Relaxed structures: FePtPd2Ni4

Biaxial strain was applied to FePtPd2Ni4 in the (010) plane. Positive strain is tensile. Indices refer to the conventional cell of the ordered crystal (Pmm2). On the tetragonal axes of the simpler crystal in which Ni and Pd aren't told apart, (010) is of the type {100}. The atoms and the rest of the lattice relaxed, so that the only stress is the imposed one.

FePtPd2Ni4 (Pmm2), -0.5% biaxial strain in the (010) plane, spin-polarized, relaxed in PBEsol:
{"group": "Pmm2", "cell": {"a": 3.675, "b": 3.733, "c": 7.124}, "sites": [["Fe", "1a", 0, 0, 0.9892], ["Ni", "1b", 0, 0.5, 0.7681], ["Ni", "1c", 0.5, 0, 0.2316], ["Ni", "1c", 0.5, 0, 0.7681], ["Ni", "1d", 0.5, 0.5, 0.9905], ["Pd", "1b", 0, 0.5, 0.2316], ["Pd", "1d", 0.5, 0.5, 0.5105], ["Pt", "1a", 0, 0, 0.5105]]}

FePtPd2Ni4 (Pmm2), +0.5% biaxial strain in the (010) plane, spin-polarized, relaxed in PBEsol:
{"group": "Pmm2", "cell": {"a": 3.689, "b": 3.712, "c": 7.196}, "sites": [["Fe", "1a", 0, 0, 0.0113], ["Ni", "1b", 0, 0.5, 0.2323], ["Ni", "1b", 0, 0.5, 0.768], ["Ni", "1c", 0.5, 0, 0.2319], ["Ni", "1d", 0.5, 0.5, 0.0088], ["Pd", "1c", 0.5, 0, 0.7684], ["Pd", "1d", 0.5, 0.5, 0.4906], ["Pt", "1a", 0, 0, 0.4887]]}

FePtPd2Ni4 (Pmm2), +1% biaxial strain in the (010) plane, spin-polarized, relaxed in PBEsol:
{"group": "Pmm2", "cell": {"a": 3.667, "b": 3.73, "c": 7.232}, "sites": [["Fe", "1a", 0, 0, 0.0115], ["Ni", "1b", 0, 0.5, 0.2326], ["Ni", "1b", 0, 0.5, 0.7678], ["Ni", "1c", 0.5, 0, 0.2319], ["Ni", "1d", 0.5, 0.5, 0.0084], ["Pd", "1c", 0.5, 0, 0.7683], ["Pd", "1d", 0.5, 0.5, 0.4912], ["Pt", "1a", 0, 0, 0.4883]]}

FePtPd2Ni4 (Pmm2), +1% biaxial strain in the (010) plane, other dimensions held, spin-polarized, relaxed in PBEsol:
{"group": "Pmm2", "cell": {"a": 3.711, "b": 3.73, "c": 7.232}, "sites": [["Fe", "1a", 0, 0, 0.0113], ["Ni", "1b", 0, 0.5, 0.2325], ["Ni", "1b", 0, 0.5, 0.7678], ["Ni", "1c", 0.5, 0, 0.2321], ["Ni", "1d", 0.5, 0.5, 0.0088], ["Pd", "1c", 0.5, 0, 0.7683], ["Pd", "1d", 0.5, 0.5, 0.4905], ["Pt", "1a", 0, 0, 0.4886]]}
